Relaxed structures: PdNb2S3Se3

Sheets with different numbers of layers were taken from layered PdNb2S3Se3, stacked as in the bulk. Each sheet stands free in vacuum, and its atoms and in-plane lattice relaxed.

A sheet of PdNb2S3Se3 (Cm), 1 layer, relaxed in PBE+D3(BJ) (VASP):
9
Lattice="9.3376 -0.0079 0 -0.5743 3.2321 0 0 0 16.7692" pbc="T T F"
S 1.483 0.263 6.485
Se 6.808 2.877 6.901
S 4.363 0.775 7.17
Nb 2.378 2.09 7.913
Pd 0.035 0.006 8.309
Nb 6.36 1.13 8.791
S 1.93 0.343 9.634
Se 4.319 2.434 9.822
Se 7.378 2.978 10.308

A sheet of PdNb2S3Se3 (Cm), 2 layers, relaxed in PBE+D3(BJ) (VASP):
18
Lattice="9.3503 -0.0048 0 -0.574 3.2304 0 0 0 22.6671" pbc="T T F"
S 1.479 0.263 6.481
Se 6.826 2.879 6.867
S 4.35 0.773 7.157
Nb 2.372 2.088 7.91
Pd 0.03 0.005 8.299
Nb 6.355 1.129 8.748
S 1.922 0.342 9.631
Se 4.324 2.434 9.805
Se 7.357 2.973 10.263
S 0.18 1.698 12.402
Se 6.05 1.075 12.84
S 3.05 2.208 13.077
Nb 1.642 0.292 13.828
Pd 8.064 1.433 14.211
Nb 5.035 2.561 14.723
S 0.606 1.774 15.542
Se 3.568 0.634 15.748
Se 6.651 1.182 16.216
